Relaxed structures: Mg3Sn5O8

One point defect at a time was put into Mg3Sn5O8: Sn-on-Mg antisite (site 2 of 3); Sn vacancy (site 4 of 5); Sn vacancy (site 5 of 5). The perfect cell has 32 atoms. Its lattice was held, and the atoms relaxed.

Mg3Sn5O8 (Pm), relaxed in r2SCAN+D3(BJ):
{"group": "Pm", "cell": {"a": 4.405, "b": 3.927, "c": 14.123, "beta": 97.94}, "sites": [["Mg", "1a", 0.1969, 0, 0.4129], ["Mg", "1a", 0.8338, 0, 0.8727], ["Mg", "1b", 0.79, 0.5, 0.4622], ["O", "1a", 0.0419, 0, 0.0068], ["O", "1a", 0.1723, 0, 0.269], ["O", "1a", 0.7518, 0, 0.458], ["O", "1a", 0.8992, 0, 0.7362], ["O", "1b", 0.0865, 0.5, 0.1368], ["O", "1b", 0.2344, 0.5, 0.4169], ["O", "1b", 0.8137, 0.5, 0.6058], ["O", "1b", 0.9436, 0.5, 0.8709], ["Sn", "1a", 0.5836, 0, 0.6087], ["Sn", "1a", 0.843, 0, 0.1401], ["Sn", "1b", 0.1346, 0.5, 0.734], ["Sn", "1b", 0.2728, 0.5, 0.0024], ["Sn", "1b", 0.4017, 0.5, 0.2666]]}

Mg3Sn5O8 (Pm), relaxed in rVV10:
{"group": "Pm", "cell": {"a": 4.454, "b": 3.98, "c": 14.676, "beta": 97.99}, "sites": [["Mg", "1a", 0.1895, 0, 0.4097], ["Mg", "1a", 0.8487, 0, 0.8723], ["Mg", "1b", 0.7916, 0.5, 0.4655], ["O", "1a", 0.0366, 0, 0.005], ["O", "1a", 0.1703, 0, 0.2704], ["O", "1a", 0.7504, 0, 0.456], ["O", "1a", 0.8882, 0, 0.7375], ["O", "1b", 0.0944, 0.5, 0.137], ["O", "1b", 0.2333, 0.5, 0.4191], ["O", "1b", 0.812, 0.5, 0.6046], ["O", "1b", 0.948, 0.5, 0.8708], ["Sn", "1a", 0.574, 0, 0.6084], ["Sn", "1a", 0.8456, 0, 0.1397], ["Sn", "1b", 0.1321, 0.5, 0.7332], ["Sn", "1b", 0.2778, 0.5, 0.003], ["Sn", "1b", 0.4076, 0.5, 0.2678]]}

A neutral Sn-on-Mg antisite (site 2 of 3) in Mg3Sn5O8 (Pm), 32-atom cell, relaxed in r2SCAN+D3(BJ):
32
Lattice="-4.3946 3.9272 0.3023 -4.3946 -3.9272 0.3023 3.4087 0 13.7862" pbc="T T T"
O -4.03 0 0.361
O -8.428 0 0.687
Sn -0.645 0 1.972
O -3.95 -1.922 2.139
O -3.95 1.922 2.139
Sn -5.02 0 2.303
O 0.748 0 3.566
Sn -2.59 -1.988 3.797
Sn -2.59 1.988 3.797
O -3.667 0 4.087
Mg 0.417 0 5.52
O -3.459 -2.048 5.916
O -3.459 2.048 5.916
Sn -3.7 0 6.221
O -1.411 0 6.199
O -5.739 0 6.583
Mg -1.558 -1.974 6.724
Mg -1.558 1.974 6.724
O -1.818 -1.927 8.681
Sn 1.472 0 8.687
O -1.818 1.927 8.681
Sn -3.021 0 9.091
Sn -0.432 -1.935 10.299
Sn -0.432 1.935 10.299
O -1.49 0 10.546
O -5.936 0 10.824
Mg 2.727 0 12.179
O -1.113 -1.978 12.351
O -1.113 1.978 12.351
Mg -1.65 0 12.488
Sn 0.353 -1.96 13.96
Sn 0.353 1.96 13.96

A neutral Sn-on-Mg antisite (site 2 of 3) in Mg3Sn5O8 (Pm), 32-atom cell, relaxed in rVV10:
32
Lattice="-4.4427 3.9797 0.316 -4.4427 -3.9797 0.316 3.4401 0 14.3254" pbc="T T T"
O -4.123 0 0.349
O -8.564 0 0.688
Sn -0.651 0 2.048
O -4.001 -1.943 2.218
O -4.001 1.943 2.218
Sn -5.112 0 2.374
O 0.748 0 3.708
Sn -2.634 -1.984 3.966
Sn -2.634 1.984 3.966
O -3.788 0 4.255
Mg 0.478 0 5.706
O -3.46 -2.08 6.104
O -3.46 2.08 6.104
Sn -3.862 0 6.466
O -1.297 0 6.53
Mg -1.606 -1.937 7.01
O -5.952 0 7.005
Mg -1.606 1.937 7.01
Sn 1.577 0 8.924
O -1.803 -1.945 8.998
O -1.803 1.945 8.998
Sn -3.009 0 9.421
Sn -0.414 -1.962 10.732
Sn -0.414 1.962 10.732
O -1.479 0 10.983
O -6.001 0 11.247
Mg 2.808 0 12.615
O -1.167 -2.005 12.838
O -1.167 2.005 12.838
Mg -1.63 0 12.949
Sn 0.338 -1.984 14.528
Sn 0.338 1.984 14.528

A neutral Sn vacancy (site 4 of 5) in Mg3Sn5O8 (Pm), 32-atom cell, relaxed in r2SCAN+D3(BJ):
31
Lattice="-4.3946 3.9272 0.3023 -4.3946 -3.9272 0.3023 3.4087 0 13.7862" pbc="T T T"
Sn -3.166 2.101 0.349
O -4.373 3.907 0.43
O -3.829 -1.873 1.781
Sn -0.578 0.287 2.053
O -4.271 2.133 2.238
Sn -2.681 -1.648 3.447
O -3.547 -3.516 3.869
Sn -3.121 1.679 3.879
O -3.902 -0.193 4.173
Mg 0.932 0.028 5.522
O -4.153 2.079 5.779
Mg -3.977 -0.048 6.133
O -3.7 -2.064 6.46
Mg -1.577 -1.887 6.653
O -1.997 0.093 6.801
O -5.953 -0.087 6.871
Mg -1.133 1.862 6.861
Sn 1.746 -0.03 8.507
O -1.612 -2.014 8.701
O -1.585 1.977 8.782
Sn -2.608 0.006 8.906
Sn -0.38 -2.08 10.43
O -1.234 -0.01 10.501
Sn -0.305 2.042 10.486
O -5.902 -0.042 10.901
Mg 2.288 -0.032 12.273
O -1.366 -2.013 12.422
Mg -1.395 -0.024 12.482
O -1.163 1.953 12.518
O 0.492 -0.173 13.185
Sn 0.358 -2.251 13.666

A neutral Sn vacancy (site 4 of 5) in Mg3Sn5O8 (Pm), 32-atom cell, relaxed in rVV10:
31
Lattice="-4.4427 3.9797 0.316 -4.4427 -3.9797 0.316 3.4401 0 14.3254" pbc="T T T"
Sn -3.247 2.082 0.407
O -8.782 0.021 0.757
O -3.778 -1.848 1.861
Sn -0.576 0.378 2.094
O -4.429 2.165 2.312
Sn -2.637 -1.693 3.622
O -3.61 -3.574 4.019
Sn -3.241 1.715 4.015
O -3.95 -0.228 4.358
Mg 0.936 0.02 5.694
O -4.26 2.116 6.014
Mg -4.049 -0.075 6.336
O -3.766 -2.131 6.732
Mg -1.615 -1.928 6.931
O -6.03 -0.116 7.09
O -2.069 0.091 7.09
Mg -1.162 1.874 7.148
Sn 1.727 -0.035 8.837
O -1.602 -2.073 9.016
O -1.569 2.022 9.108
Sn -2.642 -0.004 9.243
Sn -0.372 -2.142 10.836
O -1.22 -0.011 10.904
Sn -0.323 2.101 10.908
O -6.053 -0.045 11.382
Mg 2.363 -0.003 12.776
O -1.365 -2.022 12.945
Mg -1.319 -0.037 12.895
O -1.259 1.949 13.082
O 0.556 -0.151 13.658
Sn 0.416 -2.232 14.236

A neutral Sn vacancy (site 5 of 5) in Mg3Sn5O8 (Pm), 32-atom cell, relaxed in r2SCAN+D3(BJ):
31
Lattice="-4.3946 3.9272 0.3023 -4.3946 -3.9272 0.3023 3.4087 0 13.7862" pbc="T T T"
O -0.003 0.017 0.115
Sn -3.317 -1.973 0.242
Sn -3.418 1.965 0.336
O -4.37 -0.029 0.421
O -4.178 -1.967 2.141
Sn -0.9 0.217 2.072
O -4.58 1.945 2.106
Sn -5.237 -0.205 2.418
O 0.212 -0.227 3.704
Sn -3.124 1.99 3.742
O -4.117 0.242 4.058
Mg 0.465 0.002 5.634
O -3.127 2.034 5.839
Mg -3.698 -0.013 5.986
O -3.64 -2.01 6.302
O -1.423 -0.065 6.481
Mg -1.678 -1.988 6.616
Mg -1.182 1.983 6.58
O -5.571 0.074 6.957
O -1.267 1.92 8.603
Sn -2.288 3.877 8.643
O -1.402 -1.924 8.663
Sn -2.355 0.041 8.733
Sn -0.124 -1.957 10.341
Sn -0.052 1.95 10.346
O -1.108 0.029 10.455
O -5.488 -0.034 10.711
Mg 2.725 -0.011 12.009
O -1.227 -1.972 12.283
Mg -1.673 0.002 12.344
O -1.134 1.964 12.328

A neutral Sn vacancy (site 5 of 5) in Mg3Sn5O8 (Pm), 32-atom cell, relaxed in rVV10:
31
Lattice="-4.4427 3.9797 0.316 -4.4427 -3.9797 0.316 3.4401 0 14.3254" pbc="T T T"
Sn -3.309 -2 0.257
O -4.432 -3.965 0.417
O -4.404 -0.033 0.429
Sn -3.416 1.989 0.362
Sn -0.888 0.212 2.138
O -4.149 -1.995 2.217
O -4.578 1.961 2.199
Sn -5.242 -0.203 2.536
O 0.232 -0.206 3.824
Sn -3.125 2.034 3.934
O -4.114 0.238 4.236
Mg 0.367 0.011 5.779
O -3.164 2.117 6.071
Mg -3.711 -0.034 6.194
O -3.702 -2.075 6.569
O -1.506 -0.08 6.638
Mg -1.711 -2.025 6.908
Mg -1.211 2.017 6.869
O -5.551 0.09 7.264
O -1.324 1.91 8.912
O -1.465 -1.917 8.989
Sn -2.362 3.926 8.967
Sn -2.492 0.044 9.122
Sn -0.175 -1.969 10.733
Sn -0.088 1.959 10.729
O -1.23 0.04 10.909
O -5.617 -0.045 11.147
Mg 2.824 -0.015 12.483
O -1.246 -2.002 12.767
O -1.123 1.99 12.832
Mg -1.634 0.002 12.856
